Relaxed structures: Au3In4

One point defect at a time was put into Au3In4: In vacancy (6-fold site); Au interstitial. The perfect cell has 28 atoms. Its lattice was held, and the atoms relaxed.

Au3In4 (C2/m), relaxed in r2SCAN:
{"group": "C2/m", "cell": {"a": 7.596, "b": 4.454, "c": 9.807, "beta": 104.81}, "sites": [["Au", "2a", 0, 0, 0], ["Au", "4i", 0.0982, 0, 0.2919], ["In", "4i", 0.1166, 0.5, 0.8585], ["In", "4i", 0.2004, 0, 0.5954]]}

A neutral In vacancy (6-fold site) in Au3In4 (C2/m), 28-atom cell, relaxed in r2SCAN:
27
Lattice="7.596 -4.4543 -0.0109 -7.596 -4.4543 0.0109 -5.1023 0 -9.474" pbc="T T T"
Au -1.261 -6.613 -9.472
Au -5.1 -4.454 -9.467
Au 2.414 -4.454 -9.475
Au -1.261 -2.296 -9.472
In -6.337 -6.676 -8.123
In -2.549 -4.454 -8.131
In -6.337 -2.233 -8.123
Au -1.25 -6.618 -6.724
Au -5.082 -4.454 -6.695
Au 2.451 -4.454 -6.729
Au -1.25 -2.29 -6.724
In -3.799 -6.736 -5.724
In -7.707 -4.454 -5.736
In -3.799 -2.173 -5.724
In -0.03 -4.454 -5.555
In -5.072 -4.454 -3.901
In -1.285 -6.698 -3.81
In 2.553 -4.454 -3.815
In -1.285 -2.21 -3.81
Au -3.846 -6.639 -2.775
Au -7.571 -4.454 -2.773
Au -3.846 -2.27 -2.775
Au -0.02 -4.454 -2.735
In 5.038 -4.454 -1.478
In 1.27 -6.729 -1.246
In -2.613 -4.454 -1.244
In 1.27 -2.18 -1.246

A neutral In vacancy (6-fold site) in Au3In4 (C2/m), 28-atom cell, relaxed in PBEsol:
27
Lattice="7.5448 -4.4277 -0.0129 -7.5448 -4.4277 0.0129 -5.0653 0 -9.4103" pbc="T T T"
Au -1.252 -6.577 -9.41
Au -5.065 -4.428 -9.402
Au 2.404 -4.428 -9.414
Au -1.252 -2.278 -9.41
In -6.291 -6.636 -8.071
In -2.53 -4.428 -8.081
In -6.291 -2.219 -8.071
Au -1.243 -6.583 -6.688
Au -5.047 -4.428 -6.657
Au 2.441 -4.428 -6.694
Au -1.243 -2.273 -6.688
In -3.774 -6.694 -5.678
In -7.652 -4.428 -5.687
In -3.774 -2.162 -5.678
In -0.029 -4.428 -5.523
In -5.035 -4.428 -3.875
In -1.273 -6.657 -3.787
In 2.537 -4.428 -3.794
In -1.273 -2.198 -3.787
Au -3.819 -6.599 -2.747
Au -7.517 -4.428 -2.744
Au -0.018 -4.428 -2.711
Au -3.819 -2.256 -2.747
In 5.004 -4.428 -1.459
In 1.258 -6.684 -1.242
In -2.591 -4.428 -1.239
In 1.258 -2.172 -1.242

A neutral Au interstitial in Au3In4 (C2/m), 28-atom cell, relaxed in r2SCAN:
29
Lattice="7.596 -4.4543 -0.0109 -7.596 -4.4543 0.0109 -5.1023 0 -9.474" pbc="T T T"
Au 2.475 -4.456 -9.482
In -6.385 -6.679 -8.17
In -10.169 -4.456 -8.163
In -6.385 -2.233 -8.17
In -2.583 -4.456 -7.925
Au -1.316 -6.7 -6.761
Au -5.143 -4.456 -6.761
Au 2.47 -4.456 -6.759
Au -1.316 -2.212 -6.761
In -3.867 -6.67 -5.714
In -7.67 -4.456 -5.719
In -0.089 -4.456 -5.711
In -3.867 -2.241 -5.714
In 2.498 -4.456 -4.016
In -1.305 -6.685 -3.904
In -5.097 -4.456 -3.903
In -1.305 -2.227 -3.904
Au -7.642 -4.456 -2.881
Au -3.838 -6.661 -2.843
Au -0.085 -4.456 -2.846
Au -3.838 -2.25 -2.843
In 1.126 -6.834 -1.421
In -2.608 -4.456 -1.446
In 5.196 -4.456 -1.403
In 1.126 -2.078 -1.421
Au 2.479 -4.456 -1.214
Au -0.159 -4.456 -0.055
Au -3.791 -6.599 -0.046
Au -3.791 -2.313 -0.046

A neutral Au interstitial in Au3In4 (C2/m), 28-atom cell, relaxed in PBEsol:
29
Lattice="7.5448 -4.4277 -0.0129 -7.5448 -4.4277 0.0129 -5.0653 0 -9.4103" pbc="T T T"
In -6.341 -6.637 -8.12
In -10.093 -4.429 -8.113
In -6.341 -2.221 -8.12
In -2.563 -4.429 -7.884
Au -1.303 -6.662 -6.721
Au -5.107 -4.429 -6.718
Au 2.455 -4.429 -6.729
Au -1.303 -2.196 -6.721
In -3.839 -6.63 -5.673
In -7.616 -4.429 -5.669
In -0.089 -4.429 -5.672
In -3.839 -2.228 -5.673
In 2.48 -4.429 -4.007
In -1.297 -6.641 -3.875
In -5.052 -4.429 -3.872
In -1.297 -2.217 -3.875
Au -7.586 -4.429 -2.851
Au -3.817 -6.633 -2.812
Au -0.076 -4.429 -2.816
Au -3.817 -2.226 -2.812
In 1.115 -6.792 -1.406
In -2.593 -4.429 -1.423
In 5.164 -4.429 -1.394
In 1.115 -2.066 -1.406
Au 2.462 -4.429 -1.232
Au -0.14 -4.429 -0.051
Au -3.775 -6.577 -0.042
Au 7.527 -4.429 -0.014
Au -3.775 -2.281 -0.042
